Relaxed structures: Fe4Al3Si

In Fe4Al3Si, one Al atom in 12 (14-fold site) was replaced by Ge, In or Pb. All runs used one cell of 32 atoms, in which the atoms and the lattice relaxed.

Ge substituting for Al (14-fold site) in Fe4Al3Si (P4/mmm), 1 in 12, spin-polarized, relaxed in PBEsol:
{"group": "I4mm", "cell": {"a": 5.606, "c": 22.635}, "sites": [["Al", "2a", 0, 0, 0.1234], ["Al", "2a", 0, 0, 0.2481], ["Al", "2a", 0, 0, 0.6223], ["Al", "2a", 0, 0, 0.7518], ["Al", "2a", 0, 0, 0.8767], ["Al", "4b", 0, 0.5, 0.1229], ["Al", "4b", 0, 0.5, 0.2506], ["Al", "4b", 0, 0.5, 0.3768], ["Fe", "8c", 0.2462, 0.2462, 0.3143], ["Fe", "8c", 0.2464, 0.2464, 0.4421], ["Fe", "8c", 0.2477, 0.2477, 0.6864], ["Fe", "8c", 0.2485, 0.2485, 0.0572], ["Ge", "2a", 0, 0, 0.3762], ["Si", "2a", 0, 0, 0.5024], ["Si", "2a", 0, 0, 0.999], ["Si", "4b", 0, 0.5, 0.4999]]}

In substituting for Al (14-fold site) in Fe4Al3Si (P4/mmm), 1 in 12, spin-polarized, relaxed in PBEsol:
{"group": "I4mm", "cell": {"a": 5.637, "c": 22.874}, "sites": [["Al", "2a", 0, 0, 0.1226], ["Al", "2a", 0, 0, 0.2491], ["Al", "2a", 0, 0, 0.6234], ["Al", "2a", 0, 0, 0.7446], ["Al", "2a", 0, 0, 0.8797], ["Al", "4b", 0, 0.5, 0.1231], ["Al", "4b", 0, 0.5, 0.2478], ["Al", "4b", 0, 0.5, 0.3775], ["Fe", "8c", 0.2381, 0.2381, 0.8111], ["Fe", "8c", 0.2476, 0.2476, 0.1853], ["Fe", "8c", 0.2477, 0.2477, 0.9454], ["Fe", "8c", 0.25, 0.25, 0.0584], ["In", "2a", 0, 0, 0.3753], ["Si", "2a", 0, 0, 0.0018], ["Si", "2a", 0, 0, 0.5029], ["Si", "4b", 0, 0.5, 0.0016]]}

Pb substituting for Al (14-fold site) in Fe4Al3Si (P4/mmm), 1 in 12, spin-polarized, relaxed in PBEsol:
{"group": "I4mm", "cell": {"a": 5.65, "c": 22.904}, "sites": [["Al", "2a", 0, 0, 0.1229], ["Al", "2a", 0, 0, 0.2472], ["Al", "2a", 0, 0, 0.6234], ["Al", "2a", 0, 0, 0.7454], ["Al", "2a", 0, 0, 0.8788], ["Al", "4b", 0, 0.5, 0.1231], ["Al", "4b", 0, 0.5, 0.2479], ["Al", "4b", 0, 0.5, 0.3769], ["Fe", "8c", 0.2397, 0.2397, 0.8107], ["Fe", "8c", 0.2474, 0.2474, 0.9456], ["Fe", "8c", 0.2489, 0.2489, 0.1852], ["Fe", "8c", 0.2494, 0.2494, 0.0587], ["Pb", "2a", 0, 0, 0.3752], ["Si", "2a", 0, 0, 0.0021], ["Si", "2a", 0, 0, 0.5047], ["Si", "4b", 0, 0.5, 0.002]]}
